Relaxed structures: CoCu3

Biaxial strain was applied to CoCu3 in the (001) plane. Positive strain is tensile. Indices refer to the conventional cell of the ordered crystal (Pmmm). On the cubic axes of the simpler crystal in which Co and Cu aren't told apart, (001) is of the type {110}. The atoms and the rest of the lattice relaxed, so that the only stress is the imposed one.

CoCu3 (Pmmm), +1% biaxial strain in the (001) plane, spin-polarized, relaxed in PBEsol (VASP):
{"group": "Pmmm", "cell": {"a": 2.479, "b": 3.635, "c": 4.995}, "sites": [["Co", "1c", 0, 0, 0.5], ["Cu", "1a", 0, 0, 0], ["Cu", "2t", 0.5, 0.5, 0.2533]]}

CoCu3 (Pmmm), +2% biaxial strain in the (001) plane, spin-polarized, relaxed in PBEsol (VASP):
{"group": "Pmmm", "cell": {"a": 2.503, "b": 3.671, "c": 4.96}, "sites": [["Co", "1c", 0, 0, 0.5], ["Cu", "1a", 0, 0, 0], ["Cu", "2t", 0.5, 0.5, 0.2532]]}

CoCu3 (Pmmm), +3% biaxial strain in the (001) plane, spin-polarized, relaxed in PBEsol (VASP):
{"group": "Pmmm", "cell": {"a": 2.528, "b": 3.707, "c": 4.928}, "sites": [["Co", "1c", 0, 0, 0.5], ["Cu", "1a", 0, 0, 0], ["Cu", "2t", 0.5, 0.5, 0.2531]]}

CoCu3 (Pmmm), +3% biaxial strain in the (001) plane, other dimensions held, spin-polarized, relaxed in PBEsol (VASP):
{"group": "Pmmm", "cell": {"a": 2.528, "b": 3.707, "c": 5.032}, "sites": [["Co", "1c", 0, 0, 0.5], ["Cu", "1a", 0, 0, 0], ["Cu", "2t", 0.5, 0.5, 0.2536]]}
